MgZn4S5 (R3m)

The starting structure is that of ZnS (R3m), with 1/5 of the Zn replaced by Mg in one ordered arrangement.

How was it computed?
The geometry is from PBE (Quantum ESPRESSO, 45 Ry cutoff) under symmetry constraints. Values from the machine-learned potential PET-OMat-S follow a separate relaxation.

Computing times, on virtual CPUs of a shared server
Method | k-points | One run
PBE (Quantum ESPRESSO) | 8×8×8 | 8 min on 8 CPUs
PET-OMat-S | n/a | under 1 s on 1 CPU
One run is the wall time to compute the 10-atom cell from scratch, at fixed geometry with those k-points, plus any analysis of its bands, orbitals and charges, which differs between methods.

The formation energy's elemental references include the S8 molecule.

Where are the atoms?
data_MgZn4S5
_symmetry_space_group_name_H-M 'R3m'
_symmetry_Int_Tables_number 160
_cell_length_a 3.877
_cell_length_b 3.877
_cell_length_c 47.67
_cell_angle_alpha 90
_cell_angle_beta 90
_cell_angle_gamma 120
loop_
_atom_site_label
_atom_site_fract_x
_atom_site_fract_y
_atom_site_fract_z
Mg1 0 0 0.2666
S1 0 0 0.6843
S2 0 0 0.0834
S3 0 0 0.4822
S4 0 0 0.2149
S5 0 0 0.952
Zn1 0 0 0.7338
Zn2 0 0 0.1328
Zn3 0 0 0.5317
Zn4 0 0 0.0014

Mg has 4 S at 2.41 to 2.47 Å; Zn has 4 S at 2.35 to 2.37 Å.

What is known of its stability?
At 0 K, PBE in the program VASP finds no imaginary vibration at the zone centre.

What does the calculation predict?
Property | PBE | PET-OMat-S
Band gap (eV) | 2.16 | n/a
Formation energy (eV/atom) | −0.929 | −0.932
Volume per atom (Å³) | 20.69 | 20.77
Bulk modulus (GPa) | n/a | 66
Highest TO phonon at Γ (cm⁻¹) | n/a | 384

In PBE the gap is direct; the valence edge is mainly S p; the conduction edge is mainly Zn s and S s.